Relaxed structures: GaAl3Sb4

In GaAl3Sb4, a fraction x of the Sb atoms was replaced by As. Every composition used one cell of 8 atoms with 4 of these sites, and the atoms and the lattice relaxed.

GaAl3Sb3As (Pm), relaxed in PBEsol (VASP):
{"group": "Pm", "cell": {"a": 7.001, "b": 4.257, "c": 7.37, "beta": 90.03}, "sites": [["Al", "1a", 0.0075, 0, 0.6826], ["Al", "1a", 0.5045, 0, 0.3341], ["Al", "1b", 0.0085, 0.5, 0.1496], ["As", "1b", 0.1237, 0.5, 0.8308], ["Ga", "1b", 0.4789, 0.5, 0.8334], ["Sb", "1a", 0.1251, 0, 0.3353], ["Sb", "1a", 0.6235, 0, 0.6742], ["Sb", "1b", 0.6279, 0.5, 0.16]]}

GaAl3Sb2As2 (Pm), relaxed in r2SCAN (VASP):
{"group": "Pm", "cell": {"a": 6.878, "b": 4.18, "c": 7.229, "beta": 90.03}, "sites": [["Al", "1a", 0.4854, 0, 0.3478], ["Al", "1a", 0.9861, 0, 0.6517], ["Al", "1b", 0.0138, 0.5, 0.1826], ["As", "1a", 0.1253, 0, 0.3378], ["As", "1a", 0.6256, 0, 0.6614], ["Ga", "1b", 0.5112, 0.5, 0.819], ["Sb", "1b", 0.1259, 0.5, 0.8305], ["Sb", "1b", 0.6263, 0.5, 0.1691]]}

GaAl3Sb2As2 (Pm), relaxed in PBEsol (VASP):
{"group": "Pm", "cell": {"a": 6.864, "b": 4.175, "c": 7.218, "beta": 90.03}, "sites": [["Al", "1a", 0.4857, 0, 0.3478], ["Al", "1a", 0.9861, 0, 0.6519], ["Al", "1b", 0.014, 0.5, 0.1822], ["As", "1a", 0.1251, 0, 0.3375], ["As", "1a", 0.625, 0, 0.6624], ["Ga", "1b", 0.5112, 0.5, 0.8192], ["Sb", "1b", 0.1263, 0.5, 0.8304], ["Sb", "1b", 0.6263, 0.5, 0.1686]]}

GaAl3Sb2As2 (Pm), relaxed in LDA (CP2K):
{"group": "Pm", "cell": {"a": 6.804, "b": 4.136, "c": 7.146, "beta": 90.02}, "sites": [["Al", "1a", 0.4861, 0, 0.3471], ["Al", "1a", 0.987, 0, 0.6526], ["Al", "1b", 0.0131, 0.5, 0.1815], ["As", "1a", 0.1252, 0, 0.3372], ["As", "1a", 0.6255, 0, 0.662], ["Ga", "1b", 0.5108, 0.5, 0.8198], ["Sb", "1b", 0.1257, 0.5, 0.8303], ["Sb", "1b", 0.6261, 0.5, 0.1694]]}

GaAl3SbAs3 (Pm), relaxed in r2SCAN (VASP):
{"group": "Pm", "cell": {"a": 6.734, "b": 4.092, "c": 7.085, "beta": 90.0}, "sites": [["Al", "1a", 0.4947, 0, 0.6665], ["Al", "1a", 0.9918, 0, 0.3505], ["Al", "1b", 0.9916, 0.5, 0.8177], ["As", "1a", 0.1251, 0, 0.6698], ["As", "1a", 0.6269, 0, 0.3382], ["As", "1b", 0.6234, 0.5, 0.8271], ["Ga", "1b", 0.5182, 0.5, 0.1656], ["Sb", "1b", 0.1279, 0.5, 0.1647]]}

GaAl3SbAs3 (Pm), relaxed in PBEsol (VASP):
{"group": "Pm", "cell": {"a": 6.727, "b": 4.091, "c": 7.078, "beta": 90.0}, "sites": [["Al", "1a", 0.0078, 0, 0.6495], ["Al", "1a", 0.5051, 0, 0.3337], ["Al", "1b", 0.0087, 0.5, 0.1822], ["As", "1a", 0.3736, 0, 0.6626], ["As", "1a", 0.8747, 0, 0.3296], ["As", "1b", 0.3772, 0.5, 0.1724], ["Ga", "1b", 0.4816, 0.5, 0.8344], ["Sb", "1b", 0.8716, 0.5, 0.8355]]}

GaAl3As4 (Pm), relaxed in r2SCAN (VASP):
{"group": "Pm", "cell": {"a": 6.587, "b": 4.005, "c": 6.928, "beta": 90.02}, "sites": [["Al", "1a", 0.0004, 0, 0.3335], ["Al", "1a", 0.499, 0, 0.6669], ["Al", "1b", 0.9998, 0.5, 0.8334], ["As", "1a", 0.1253, 0, 0.6671], ["As", "1a", 0.6259, 0, 0.3336], ["As", "1b", 0.1246, 0.5, 0.1668], ["As", "1b", 0.6256, 0.5, 0.8326], ["Ga", "1b", 0.4989, 0.5, 0.1662]]}
